Cubic Zr3Ni3C from first principles

The starting structure is that of Zr3Zn3C (Fd-3m), with Zn replaced by Ni.

VASP relaxed the atoms and the lattice in PBE, with PBE PAW potentials (C, Ni_pv, Zr_sv), a 520 eV cutoff, Gaussian smearing of 0.1 eV and 4×4×4 k-points along the computed cell's own vectors. The spins are collinear and spin–orbit coupling is left out, so no moment has an orbital part. An atom's moment is the part within a sphere round it, so the atoms' moments needn't add up to the cell's.

Computing times, on virtual CPUs of a shared Intel Xeon server
Method | k-points | Work | Runs | Total CPU time
PBE (VASP) | 4×4×4 | 1 cell of 28 atoms, relaxed | 4 | 4.3 h
A total includes any relaxation, mostly from another method's geometry, and further runs for band edges, spin states, other properties or references, whose cells and meshes can differ.

The PBE formation energy is against the pure elements, each relaxed by the same method, and has no fitted corrections. In a test on known compounds, such values lay typically 0.05 eV per atom from measured enthalpies, and over 0.18 in one case of ten. It doesn't show whether the crystal is stable against other compounds.

The crystal is cubic (Fd-3m). Its 28-atom cell in POSCAR format:
Zr3Ni3C
1.0
0 5.9013 5.9013
5.9013 0 5.9013
5.9013 5.9013 0
C Ni Zr
4 12 12
Direct
0.625 0.625 0.125
0.625 0.125 0.625
0.125 0.625 0.625
0.625 0.625 0.625
0.3275 0.3275 0.0174
0.3275 0.0174 0.3275
0.0174 0.3275 0.3275
0.3275 0.3275 0.3275
0.9225 0.9225 0.2326
0.9225 0.2326 0.9225
0.2326 0.9225 0.9225
0.9225 0.9225 0.9225
0.125 0.125 0.625
0.125 0.625 0.125
0.625 0.125 0.125
0.125 0.125 0.125
0.9496 0.9496 0.5504
0.5504 0.9496 0.5504
0.9496 0.5504 0.5504
0.5504 0.5504 0.9496
0.9496 0.5504 0.9496
0.5504 0.9496 0.9496
0.3004 0.3004 0.6996
0.6996 0.3004 0.6996
0.3004 0.6996 0.6996
0.6996 0.6996 0.3004
0.3004 0.6996 0.3004
0.6996 0.3004 0.3004

Spin moments in μB, in the same order of atoms:
PBE: 0.00 0.00 0.00 0.00 0.00 0.00 0.00 0.00 0.00 0.00 0.00 0.00 0.00 0.00 0.00 0.00 0.00 0.00 0.00 0.00 0.00 0.00 0.00 0.00 0.00 0.00 0.00 0.00

Property | Method and value
Net spin moment of the 28-atom cell | PBE gives 0.00 μB
Formation energy | PBE gives −0.520 eV/atom
Volume | PBE gives 14.68 Å³ per atom

In PBE the state given has no atom with a moment of 0.1 μB or more, and no gap or one of under 0.1 eV. Its spins started with sizes of 1.5 μB on Ni. The crystal was first relaxed from a start with parallel spins, and two other patterns of signs were then tried at that geometry. Both ended with much the same moments as the first. An order that wasn't tried may lie lower. The relaxation kept the symmetry of the atoms and their starting spins. Any distortions of under 0.02 Å were then averaged out.